Computed properties of In3B3As2Sb4 (P3m1)

This crystal was derived from In3Al3P2Sb4 (P3m1; itself made from InSb by substitution) by replacing P by As, then replacing Al by B.

We optimised the atoms and lattice with plane-wave r2SCAN in our DFT code, keeping the symmetry. For comparison we relaxed it with PBEsol (our DFT code) and the machine-learned potential SevenNet-l3i5.

Computing times, on virtual CPUs of a shared AMD EPYC server
Method | k-points | One run
r2SCAN (our DFT code) | 9×9×2 | 83 s on 1 CPU
PBEsol (our DFT code) | 9×9×2 | 50 s on 1 CPU
HSE06 (VASP) | 5×5×1 | not given
SevenNet-l3i5 | n/a | under 1 s on 1 CPU
One run is the wall time to compute the 12-atom cell from scratch, at fixed geometry with those k-points, plus any analysis of its bands, orbitals and charges, which differs between methods.

An atom moved by 2.0 Å as the cell relaxed, so its bonds may not be those that it was built with. The cell's proportions changed by 45% as it relaxed. A machine-learned potential finds that this structure, once disturbed, distorts and gains at least 59 meV per atom. The density of states is a broadened average over interpolated bands, and can be 20% or more from the value at the Fermi level itself.

data_In3B3As2Sb4
_symmetry_space_group_name_H-M 'P3m1'
_symmetry_Int_Tables_number 156
_cell_length_a 3.568
_cell_length_b 3.568
_cell_length_c 25.591
_cell_angle_alpha 90
_cell_angle_beta 90
_cell_angle_gamma 120
loop_
_atom_site_label
_atom_site_fract_x
_atom_site_fract_y
_atom_site_fract_z
B1 0.3333 0.6667 0.2098
B2 0.6667 0.3333 0.3298
B3 0 0 0.4365
As1 0.6667 0.3333 0.4105
As2 0.6667 0.3333 0.0046
In1 0 0 0.0672
In2 0.3333 0.6667 0.649
In3 0.6667 0.3333 0.87
Sb1 0 0 0.178
Sb2 0.3333 0.6667 0.2983
Sb3 0 0 0.5261
Sb4 0.3333 0.6667 0.7703

At 0 K, r2SCAN finds a vibration that is very soft or unstable. In r2SCAN it is unstable against its elements.

Method | Formation energy (eV/atom) | Volume per atom (Å³) | Density of states within 0.4 eV of E_F (states/eV per atom) | Highest phonon at Γ (cm⁻¹)
r2SCAN | 0.246 | 23.52 | 0.25 | 653
PBEsol | 0.281 | 22.57 | 0.29 | 654
SevenNet-l3i5 | 0.254 | 22.79 | n/a | 764

It has no band gap in r2SCAN.